Magnetic moments of ErTiCo11 (Imm2)

The starting structure is Materials Project mp-1225443.

Method
VASP relaxed the atoms and the lattice in PBE, with PBE PAW potentials (Ti_pv, Co, Er_3), a 520 eV cutoff, Gaussian smearing of 0.1 eV and 6×6×6 k-points along the computed cell's own vectors. The spins are collinear and spin–orbit coupling is left out, so no moment has an orbital part. An atom's moment is the part within a sphere round it, so the atoms' moments needn't add up to the cell's. In a test, such moments on V to Ni lay typically 0.2 to 0.4 μB from measured ordered moments.

Computing times, on virtual CPUs of a shared Intel Xeon server
Method | k-points | Work | Runs | Total CPU time
PBE (VASP) | 6×6×6 | 1 cell of 13 atoms, relaxed | 5 | 60 h
A total includes any relaxation, mostly from another method's geometry, and further runs for band edges, spin states, other properties or references, whose cells and meshes can differ.

The 4f electrons of Er are frozen in the core, as in Er³⁺, so no computed moment includes theirs. By Hund's rules the free ion has 9 μB, from spin and orbit together, and a crystal's field can lower that. The PBE formation energy is against the pure elements, each relaxed by the same method, and has no fitted corrections. In a test on known compounds, such values lay typically 0.05 eV per atom from measured enthalpies, and over 0.18 in one case of ten. It doesn't show whether the crystal is stable against other compounds.

Structure
The crystal is orthorhombic, Imm2 (No. 44), with a = 4.663 Å, b = 8.315 Å, c = 8.297 Å. These and the sites are of the conventional cell, and the computed one has 13 atoms.

Element | Site | Position | Spin moment in PBE, without the 4f electrons of Er (μB)
Ti | 2a | 0, 0, 0.3699 | −0.61
Co | 8e | 0.2519, 0.2526, 0.2476 | 1.47
Co | 2b | 0, 1/2, 0.2743 | 1.47
Co | 2b | 1/2, 0, 0.2201 | 1.30
Co | 4d | 0, 0.2833, 0.5006 | 1.49
Co | 2a | 0, 0, 0.6477 | 1.34
Co | 4d | 0, 0.3581, 0.0016 | 1.64
Er | 2a | 0, 0, 0.9929 | −0.37

Results
Property | Method and value
Net spin moment of the 13-atom cell, without the 4f electrons of Er | PBE gives 14.96 μB
Formation energy | PBE gives −0.143 eV/atom
Volume | PBE gives 12.37 Å³ per atom

In PBE the state given has antiparallel spins that don't cancel, and no gap or one of under 0.1 eV. Its spins started with sizes of 2.5 μB on Co. The crystal was first relaxed from a start with parallel spins, and one other pattern of signs was then tried at that geometry. That ended with much the same moments as the first. An order that wasn't tried may lie lower. The relaxation kept the symmetry of the atoms and their starting spins. Any distortions of under 0.02 Å were then averaged out.